Crystal record: Lu4ScGaAl2O12 (R3)

Lu4ScGaAl2O12 was derived from In2GaAlO6 (R3; itself made from Al2O3 by substitution) by replacing In by Lu, then replacing 50% of the Ga by Sc in an ordered pattern. Its cell repeats the parent's along one axis only, so it is a superlattice, whose gap and energy can be far from those of a well-mixed alloy.

PBEsol: plane-wave DFT (our DFT code), gave the structure
HSE06: hybrid DFT (VASP), at the PBEsol geometry
MACE-MPA-0: machine-learned potential, relaxed for itself

Computing times, on virtual CPUs of a shared Intel Xeon (Granite Rapids) server
Method | k-points | One run
PBEsol (our DFT code) | 4×4×4 | 2.7 min on 1 CPU
LAK (VASP) | 4×4×4 | not given
HSE06 (VASP) | 2×2×2 | not given
MACE-MPA-0 | n/a | 1 s on 1 CPU
One run is the wall time to compute the 20-atom cell from scratch, at fixed geometry with those k-points, plus any analysis of its bands, orbitals and charges, which differs between methods.

{"space_group": "R3 (No. 146, hexagonal axes)", "abc_angstrom": [5.318, 5.318, 28.009], "angles": [90, 90, 120], "sites": [["O", "9b", 0.0542, 0.3996, 0.0434], ["O", "9b", 0.3876, 0.0631, 0.211], ["O", "9b", 0.3055, 0.3356, 0.1246], ["O", "9b", 0.6586, 0.0049, 0.2917], ["Al", "3a", 0, 0, 0.9253], ["Al", "3a", 0, 0, 0.4243], ["Sc", "3a", 0, 0, 0.8198], ["Ga", "3a", 0, 0, 0.3214], ["Lu", "3a", 0, 0, 0.5701], ["Lu", "3a", 0, 0, 0.0697], ["Lu", "3a", 0, 0, 0.6779], ["Lu", "3a", 0, 0, 0.1795]]}

Property | PBEsol | HSE06 | MACE-MPA-0
Band gap (eV) | 3.61 | 5.66 | n/a
Formation energy (eV/atom) | −3.153 | n/a | −3.327
Volume per atom (Å³) | 11.43 | n/a | 11.67
Bulk modulus (GPa) | 183 | n/a | 179

In PBEsol the gap is indirect; the valence edge is mainly O p. In VASP, PBEsol gives a band gap of 3.90 eV.

At 0 K, PBEsol finds no imaginary vibration at the zone centre.